Relaxed structures: PbSi5C3Ge3

In PbSi5C3Ge3, every Si atom was replaced by Zr, Hf or Ta. Each began in the structure of PbSi5C3Ge3, and the atoms and the lattice relaxed within its symmetry.

PbSi5C3Ge3 (P3m1), unstable to distortion according to a learned potential, relaxed in PBEsol (GPAW):
{"group": "P3m1", "cell": {"a": 3.225, "c": 20.849}, "sites": [["C", "1a", 0, 0, 0.8835], ["C", "1c", "2/3", "1/3", 0.0039], ["C", "1c", "2/3", "1/3", 0.2996], ["Ge", "1a", 0, 0, 0.1593], ["Ge", "1a", 0, 0, 0.4652], ["Ge", "1c", "2/3", "1/3", 0.7362], ["Pb", "1a", 0, 0, 0.6139], ["Si", "1a", 0, 0, 0.2742], ["Si", "1a", 0, 0, 0.9743], ["Si", "1c", "2/3", "1/3", 0.0942], ["Si", "1c", "2/3", "1/3", 0.3921], ["Si", "1c", "2/3", "1/3", 0.8536]]}

PbZr5C3Ge3 (P3m1), unstable to distortion according to a learned potential, relaxed in PBEsol (GPAW):
{"group": "P3m1", "cell": {"a": 3.417, "c": 23.742}, "sites": [["C", "1a", 0, 0, 0.8664], ["C", "1c", "2/3", "1/3", 0.3217], ["C", "1c", "2/3", "1/3", 0.9913], ["Ge", "1a", 0, 0, 0.1714], ["Ge", "1a", 0, 0, 0.4964], ["Ge", "1c", "2/3", "1/3", 0.7166], ["Pb", "1a", 0, 0, 0.6198], ["Zr", "1a", 0, 0, 0.2877], ["Zr", "1a", 0, 0, 0.9579], ["Zr", "1c", "2/3", "1/3", 0.0783], ["Zr", "1c", "2/3", "1/3", 0.4091], ["Zr", "1c", "2/3", "1/3", 0.8332]]}

PbHf5C3Ge3 (P3m1), unstable to distortion according to a learned potential, relaxed in PBEsol (GPAW):
{"group": "P3m1", "cell": {"a": 3.397, "c": 23.704}, "sites": [["C", "1a", 0, 0, 0.8675], ["C", "1c", "2/3", "1/3", 0.3203], ["C", "1c", "2/3", "1/3", 0.9912], ["Ge", "1a", 0, 0, 0.1712], ["Ge", "1a", 0, 0, 0.495], ["Ge", "1c", "2/3", "1/3", 0.7184], ["Hf", "1a", 0, 0, 0.2868], ["Hf", "1a", 0, 0, 0.9586], ["Hf", "1c", "2/3", "1/3", 0.0786], ["Hf", "1c", "2/3", "1/3", 0.4076], ["Hf", "1c", "2/3", "1/3", 0.8346], ["Pb", "1a", 0, 0, 0.6201]]}

PbTa5C3Ge3 (P3m1), unstable to distortion according to a learned potential, relaxed in PBEsol (GPAW):
{"group": "P3m1", "cell": {"a": 3.211, "c": 23.804}, "sites": [["C", "1a", 0, 0, 0.8738], ["C", "1c", "2/3", "1/3", 0.3144], ["C", "1c", "2/3", "1/3", 0.9974], ["Ge", "1a", 0, 0, 0.1699], ["Ge", "1a", 0, 0, 0.489], ["Ge", "1c", "2/3", "1/3", 0.7283], ["Pb", "1a", 0, 0, 0.6146], ["Ta", "1a", 0, 0, 0.2807], ["Ta", "1a", 0, 0, 0.9622], ["Ta", "1c", "2/3", "1/3", 0.0819], ["Ta", "1c", "2/3", "1/3", 0.3989], ["Ta", "1c", "2/3", "1/3", 0.8389]]}
